Relaxed structures: MgCu3Zn2

The outermost plane of Cu on both faces of a (10-10) film of MgCu3Zn2 was replaced by Ni, Ag or Pt. The film has 36 atoms in its cell. They relaxed, at the in-plane lattice that an earlier step gave it.

A (10-10) film of MgCu3Zn2, about 11 Å thick, relaxed in PBEsol:
36
Lattice="4.1427 0 0 0 10.852 0 0 0 22.5737" pbc="T T F"
Cu 0 1.482 6.593
Cu 0 3.944 6.593
Zn 0 6.368 6.571
Zn 0 9.91 6.571
Mg 2.071 8.139 7.561
Cu 2.071 0.013 7.701
Mg 2.071 2.713 7.657
Cu 2.071 5.413 7.701
Zn 0 0.986 8.932
Zn 0 4.44 8.932
Cu 0 6.923 8.905
Cu 0 9.355 8.905
Cu 2.071 1.446 10.104
Cu 2.071 3.98 10.104
Zn 2.071 6.467 10.073
Zn 2.071 9.811 10.073
Cu 0 0 11.287
Mg 0 2.713 11.266
Cu 0 5.426 11.287
Mg 0 8.139 11.308
Zn 2.071 1.041 12.501
Zn 2.071 4.385 12.501
Cu 2.071 6.872 12.469
Cu 2.071 9.406 12.469
Zn 0 6.412 13.642
Zn 0 9.866 13.642
Cu 0 1.497 13.668
Cu 0 3.929 13.668
Cu 2.071 5.439 14.873
Mg 2.071 8.139 14.917
Cu 2.071 10.839 14.873
Mg 2.071 2.713 15.012
Zn 0 0.942 16.003
Zn 0 4.484 16.003
Cu 0 6.908 15.981
Cu 0 9.37 15.981

A (10-10) film of MgCu3Zn2, about 11 Å thick, with Ni for the outermost Cu, relaxed in PBEsol:
36
Lattice="4.1427 0 0 0 10.852 0 0 0 22.4336" pbc="T T F"
Zn 0 6.245 6.414
Zn 0 10.033 6.414
Ni 0 1.525 6.649
Ni 0 3.901 6.649
Mg 2.071 8.139 7.437
Cu 2.071 0.061 7.598
Cu 2.071 5.365 7.598
Mg 2.071 2.713 7.651
Cu 0 6.895 8.725
Cu 0 9.383 8.725
Zn 0 1.046 8.911
Zn 0 4.38 8.911
Zn 2.071 6.437 9.917
Zn 2.071 9.841 9.917
Cu 2.071 1.448 10.135
Cu 2.071 3.978 10.135
Mg 0 8.139 11.127
Cu 0 0 11.217
Cu 0 5.426 11.217
Mg 0 2.713 11.307
Cu 2.071 6.874 12.298
Cu 2.071 9.404 12.298
Zn 2.071 1.011 12.517
Zn 2.071 4.415 12.517
Zn 0 6.472 13.523
Zn 0 9.806 13.523
Cu 0 1.469 13.709
Cu 0 3.957 13.709
Cu 2.071 5.487 14.836
Mg 2.071 8.139 14.782
Cu 2.071 10.791 14.836
Mg 2.071 2.713 14.996
Ni 0 6.951 15.785
Ni 0 9.327 15.785
Zn 0 0.819 16.019
Zn 0 4.607 16.019

A (10-10) film of MgCu3Zn2, about 11 Å thick, with Ag for the outermost Cu, relaxed in PBEsol:
36
Lattice="4.1427 0 0 0 10.852 0 0 0 22.4336" pbc="T T F"
Ag 0 1.295 6.256
Ag 0 4.131 6.256
Zn 0 6.73 6.47
Zn 0 9.548 6.47
Mg 2.071 2.713 7.497
Cu 2.071 5.488 7.673
Mg 2.071 8.139 7.682
Cu 2.071 10.79 7.673
Zn 0 1.012 8.805
Zn 0 4.414 8.805
Cu 0 6.879 8.904
Cu 0 9.399 8.904
Cu 2.071 1.46 9.958
Cu 2.071 3.966 9.958
Zn 2.071 6.449 10.082
Zn 2.071 9.829 10.082
Cu 0 0 11.217
Mg 0 2.713 11.157
Cu 0 5.426 11.217
Mg 0 8.139 11.277
Zn 2.071 1.023 12.352
Zn 2.071 4.403 12.352
Cu 2.071 6.886 12.475
Cu 2.071 9.392 12.475
Cu 0 1.453 13.529
Cu 0 3.973 13.529
Zn 0 6.438 13.629
Zn 0 9.84 13.629
Cu 2.071 0.062 14.761
Mg 2.071 2.713 14.752
Cu 2.071 5.364 14.761
Mg 2.071 8.139 14.937
Zn 0 1.304 15.963
Zn 0 4.122 15.963
Ag 0 6.721 16.178
Ag 0 9.557 16.178

A (10-10) film of MgCu3Zn2, about 11 Å thick, with Pt for the outermost Cu, relaxed in PBEsol:
36
Lattice="4.1427 0 0 0 10.852 0 0 0 22.4336" pbc="T T F"
Zn 0 6.53 6.289
Zn 0 9.748 6.289
Pt 0 1.38 6.535
Pt 0 4.046 6.535
Cu 2.071 5.457 7.542
Mg 2.071 8.139 7.488
Cu 2.071 10.821 7.542
Mg 2.071 2.713 7.572
Cu 0 6.864 8.699
Cu 0 9.414 8.699
Zn 0 1.05 8.954
Zn 0 4.376 8.954
Zn 2.071 6.398 9.899
Zn 2.071 9.88 9.899
Cu 2.071 1.479 10.163
Cu 2.071 3.947 10.163
Mg 0 8.139 11.071
Cu 0 0 11.217
Cu 0 5.426 11.217
Mg 0 2.713 11.362
Cu 2.071 6.905 12.27
Cu 2.071 9.373 12.27
Zn 2.071 0.972 12.535
Zn 2.071 4.454 12.535
Zn 0 6.476 13.48
Zn 0 9.802 13.48
Cu 0 1.438 13.735
Cu 0 3.988 13.735
Cu 2.071 0.031 14.892
Mg 2.071 2.713 14.945
Cu 2.071 5.395 14.892
Mg 2.071 8.139 14.862
Pt 0 6.806 15.898
Pt 0 9.472 15.898
Zn 0 1.104 16.145
Zn 0 4.322 16.145
